Relaxed structures: KNa2PO3S

Biaxial strain was applied to KNa2PO3S in the (001) plane. Positive strain is tensile. Indices refer to the conventional cell of the ordered crystal (Cm). The atoms and the rest of the lattice relaxed, so that the only stress is the imposed one.

KNa2PO3S (Cm), -0.5% biaxial strain in the (001) plane, relaxed in r2SCAN:
{"group": "Cm", "cell": {"a": 7.634, "b": 7.863, "c": 5.488, "beta": 127.71}, "sites": [["K", "2a", 0.4932, 0.5, 0.9993], ["Na", "4b", 0.4929, 0.2156, 0.5427], ["O", "2a", 0.1132, 0.5, 0.3986], ["O", "4b", 0.2021, 0.3384, 0.0862], ["P", "2a", 0.0989, 0.5, 0.1073], ["S", "2a", 0.268, 0, 0.7086]]}

KNa2PO3S (Cm), -0.5% biaxial strain in the (001) plane, relaxed in PBEsol:
{"group": "Cm", "cell": {"a": 7.616, "b": 7.921, "c": 5.474, "beta": 127.72}, "sites": [["K", "2a", 0.0071, 0, 0.999], ["Na", "4b", 0.0071, 0.2843, 0.4584], ["O", "2a", 0.3847, 0, 0.5977], ["O", "4b", 0.2977, 0.1613, 0.9153], ["P", "2a", 0.4013, 0, 0.893], ["S", "2a", 0.234, 0.5, 0.2912]]}

KNa2PO3S (Cm), -1% biaxial strain in the (001) plane, relaxed in r2SCAN:
{"group": "Cm", "cell": {"a": 7.595, "b": 7.824, "c": 5.496, "beta": 127.55}, "sites": [["K", "2a", 0.4944, 0.5, 0.0002], ["Na", "4b", 0.4923, 0.2158, 0.5433], ["O", "2a", 0.1125, 0.5, 0.3972], ["O", "4b", 0.2026, 0.3376, 0.0861], ["P", "2a", 0.0988, 0.5, 0.107], ["S", "2a", 0.2677, 0, 0.7085]]}

KNa2PO3S (Cm), -1% biaxial strain in the (001) plane, relaxed in PBEsol:
{"group": "Cm", "cell": {"a": 7.577, "b": 7.881, "c": 5.482, "beta": 127.56}, "sites": [["K", "2a", 0.4941, 0.5, 0.0018], ["Na", "4b", 0.4923, 0.2159, 0.5422], ["O", "2a", 0.1146, 0.5, 0.401], ["O", "4b", 0.2027, 0.3379, 0.0845], ["P", "2a", 0.0987, 0.5, 0.1067], ["S", "2a", 0.2657, 0, 0.7087]]}

KNa2PO3S (Cm), -1.5% biaxial strain in the (001) plane, relaxed in r2SCAN:
{"group": "Cm", "cell": {"a": 7.557, "b": 7.784, "c": 5.504, "beta": 127.4}, "sites": [["K", "2a", 0.4956, 0.5, 0.0012], ["Na", "4b", 0.4918, 0.216, 0.5438], ["O", "2a", 0.1117, 0.5, 0.3959], ["O", "4b", 0.2031, 0.3368, 0.0859], ["P", "2a", 0.0987, 0.5, 0.1067], ["S", "2a", 0.2674, 0, 0.7084]]}

KNa2PO3S (Cm), -1.5% biaxial strain in the (001) plane, relaxed in PBEsol:
{"group": "Cm", "cell": {"a": 7.539, "b": 7.841, "c": 5.49, "beta": 127.4}, "sites": [["K", "2a", 0.4954, 0.5, 0.0028], ["Na", "4b", 0.4917, 0.2161, 0.5428], ["O", "2a", 0.1138, 0.5, 0.3996], ["O", "4b", 0.2032, 0.337, 0.0844], ["P", "2a", 0.0986, 0.5, 0.1063], ["S", "2a", 0.2655, 0, 0.7086]]}

KNa2PO3S (Cm), -1.5% biaxial strain in the (001) plane, other dimensions held, relaxed in r2SCAN:
{"group": "Cm", "cell": {"a": 7.557, "b": 7.784, "c": 5.451, "beta": 127.43}, "sites": [["K", "2a", 0.0051, 0, 0.0001], ["Na", "4b", 0.0083, 0.2838, 0.4566], ["O", "2a", 0.3865, 0, 0.6], ["O", "4b", 0.2972, 0.1631, 0.9148], ["P", "2a", 0.4012, 0, 0.8931], ["S", "2a", 0.2331, 0.5, 0.2922]]}

KNa2PO3S (Cm), -1.5% biaxial strain in the (001) plane, other dimensions held, relaxed in PBEsol:
{"group": "Cm", "cell": {"a": 7.539, "b": 7.841, "c": 5.436, "beta": 127.45}, "sites": [["K", "2a", 0.4948, 0.5, 0.0015], ["Na", "4b", 0.4917, 0.2161, 0.5423], ["O", "2a", 0.1158, 0.5, 0.4039], ["O", "4b", 0.2029, 0.3371, 0.0836], ["P", "2a", 0.0987, 0.5, 0.1066], ["S", "2a", 0.2649, 0, 0.708]]}
